Relaxed structures: SnSiO4

One point defect at a time was put into SnSiO4: O vacancy (site 2 of 2); O interstitial; Cu interstitial. The perfect cell has 24 atoms. Its lattice was held, and the atoms relaxed.

A neutral O vacancy (site 2 of 2) in SnSiO4 (C2221), 24-atom cell, relaxed in PBEsol (doubtful: the result may have an error that comes from the set-up or the analysis):
23
Lattice="7.2296 0 0 0 -7.2521 0 -3.6148 3.626 -7.4771" pbc="T T T"
Si -2.348 -3.603 -7.468
O 0.488 -1.427 -7.303
O -3.363 2.383 -7.206
O -1.481 -3.476 -6.076
O 2.291 0.075 -6.13
Sn -0.019 -2.285 -5.611
Sn 3.609 1.409 -5.553
O 1.373 -3.531 -5.087
O -2.058 0.332 -5.147
O -0.297 -1.199 -4.025
O 3.067 -5.065 -3.86
Si 2.177 -3.694 -3.672
Si -1.243 0.116 -3.742
O 3.227 -2.432 -3.547
O -0.362 1.418 -3.345
O 5.012 -0.151 -2.459
O 1.283 -3.705 -2.321
Sn 3.605 -1.383 -1.972
Sn -0.302 -4.741 -1.693
O 2.183 -0.291 -1.301
O 4.357 -2.459 -0.537
O 0.47 -5.864 -0.265
Si 5.096 -3.787 -0.034

A neutral O interstitial in SnSiO4 (C2221), 24-atom cell, relaxed in r2SCAN:
25
Lattice="7.2079 0 0 0 -7.2275 0 -3.6039 3.6137 -7.4232" pbc="T T T"
Si -2.43 -3.547 -7.287
O 0.245 -1.327 -7.337
O 3.792 2.42 -6.988
O 2.113 0.003 -6.228
O -1.505 -3.353 -5.971
Sn 0.01 -2.2 -5.616
Sn 3.481 1.185 -5.534
O -2.105 0.224 -5.089
O 1.47 -3.366 -5.048
O -0.296 -1.238 -3.966
O 3.523 -4.476 -3.774
Si 2.301 -3.324 -3.662
Si -1.219 0.079 -3.732
O 2.671 1.488 -3.739
O 3.115 -1.941 -3.509
O -0.285 1.387 -3.532
O 1.448 -3.608 -2.319
O 5.139 -0.052 -2.344
Sn 0.063 -4.903 -1.883
Sn 3.6 -1.104 -1.824
O 5.714 -3.805 -1.503
O 2.043 -0.147 -1.221
O 3.961 -2.284 -0.33
O 0.298 -5.824 -0.191
Si 4.824 -3.65 -0.163

A neutral O interstitial in SnSiO4 (C2221), 24-atom cell, relaxed in PBEsol:
25
Lattice="7.2296 0 0 0 -7.2521 0 -3.6148 3.626 -7.4771" pbc="T T T"
O 0.243 -1.328 -7.377
Si -2.415 -3.556 -7.344
O -3.398 2.417 -7.06
O 2.145 -0.016 -6.277
O -1.51 -3.362 -6.005
Sn 0.002 -2.194 -5.648
Sn 3.51 1.187 -5.596
O 1.464 -3.37 -5.088
O -2.102 0.208 -5.137
O -0.314 -1.261 -3.976
O 3.537 -4.449 -3.786
Si -1.239 0.067 -3.755
O 2.699 1.541 -3.811
Si 2.28 -3.33 -3.683
O -0.289 1.377 -3.559
O 3.081 -1.926 -3.524
O 5.14 -0.051 -2.359
O 1.425 -3.626 -2.333
Sn 0.05 -4.941 -1.899
Sn 3.614 -1.132 -1.829
O 5.722 -3.832 -1.521
O 2.081 -0.122 -1.228
O 3.991 -2.291 -0.316
O 0.298 -5.852 -0.196
Si 4.854 -3.67 -0.158

A neutral Cu interstitial in SnSiO4 (C2221), 24-atom cell, relaxed in r2SCAN:
25
Lattice="7.2079 0 0 0 -7.2275 0 -3.6039 3.6137 -7.4232" pbc="T T T"
O 0.254 -1.23 -7.283
O -3.322 2.368 -7.204
O -1.432 -3.445 -6.112
O 2.096 0.13 -6.067
Sn -0.058 -2.13 -5.587
Sn 3.546 1.349 -5.587
Cu -0.058 1.924 -5.587
O 1.316 -3.445 -5.062
O -2.213 0.13 -5.107
O 3.205 -4.86 -3.971
O -0.37 -1.23 -3.891
Si 2.279 -3.542 -3.724
Si -1.334 0.067 -3.735
O -0.447 1.47 -3.683
O 3.177 -2.197 -3.552
O 1.42 -3.71 -2.356
O 5.032 0.003 -2.354
Sn -0.088 -4.864 -1.882
Sn 3.575 -1.25 -1.869
O 5.663 -3.611 -1.397
O 2.067 -0.096 -1.395
O 0.311 -5.811 -0.199
O 3.935 -2.144 -0.068
Si 1.208 -7.156 -0.027
Si 4.821 -3.546 -0.016

A neutral Cu interstitial in SnSiO4 (C2221), 24-atom cell, relaxed in PBEsol:
25
Lattice="7.2296 0 0 0 -7.2521 0 -3.6148 3.626 -7.4771" pbc="T T T"
Si 1.238 0.077 -7.464
O 0.272 -1.233 -7.323
O -3.321 2.375 -7.263
O -1.426 -3.467 -6.153
O 2.123 0.126 -6.088
Sn -0.058 -2.136 -5.628
Sn 3.556 1.383 -5.628
Cu -0.058 1.94 -5.628
O -2.24 0.126 -5.167
O 1.309 -3.467 -5.103
O 3.204 -4.877 -3.992
O -0.389 -1.233 -3.932
Si -1.355 0.077 -3.792
O -0.464 1.492 -3.758
Si 2.26 -3.561 -3.74
O 3.16 -2.208 -3.561
O 1.389 -3.742 -2.375
O 5.054 0.023 -2.385
Sn -0.126 -4.904 -1.905
Sn 3.624 -1.278 -1.873
O 5.673 -3.604 -1.393
O 2.109 -0.116 -1.403
O 0.338 -5.834 -0.217
Si 1.238 -7.187 -0.039
O 3.962 -2.134 -0.02
